CoCu3Sn6 (P3m1)

CoCu3Sn6 was built from Cu2Sn3 (P63/mmc) by replacing 25% of the Cu by Co in an ordered pattern.

How was it computed?
We optimised the atoms and lattice with plane-wave r2SCAN in VASP, keeping the symmetry. For comparison we relaxed it with PBEsol (VASP) and the machine-learned potential MACE-MPA-0.

Computing times, on virtual CPUs of a shared Intel Xeon server
Method | k-points | One run
r2SCAN (VASP) | 9×9×3 | 4.3 min on 8 CPUs
PBEsol (VASP) | 9×9×3 | 3 min on 2 CPUs
MACE-MPA-0 | n/a | under 1 s on 1 CPU
One run is the wall time to compute the 10-atom cell from scratch, at fixed geometry with those k-points, plus any analysis of its bands, orbitals and charges, which differs between methods.

The properties listed below are for a state with no moment on Co. The density of states is a broadened average over interpolated bands, and can be 20% or more from the value at the Fermi level itself.

Where are the atoms?
The crystal is trigonal (P3m1). Its primitive cell in extended XYZ format, in Å:
10
Lattice="4.2841 0 0 -2.142 3.7101 0 0 0 12.5593" pbc="T T T"
Co 0 2.473 1.836
Cu 2.142 1.237 10.702
Cu 2.142 1.237 8.183
Cu 0 2.473 4.34
Sn 0 0 2.933
Sn 0 0 9.489
Sn 0 2.473 7.158
Sn 2.142 1.237 5.371
Sn 2.142 1.237 1.019
Sn 0 2.473 11.766

What does the calculation predict?
Method | Formation energy (eV/atom) | Volume per atom (Å³) | Bulk modulus (GPa) | Density of states within 0.4 eV of E_F (states/eV per atom)
r2SCAN | 0.070 | 19.96 | n/a | 0.43
PBEsol | −0.047 | 19.62 | n/a | 0.46
MACE-MPA-0 | −0.010 | 20.60 | 70 | n/a

It has no band gap in r2SCAN.

What is known of its stability?
At 0 K, MACE-MPA-0 finds no imaginary vibration in a supercell of 40 atoms. In r2SCAN it is unstable against its elements.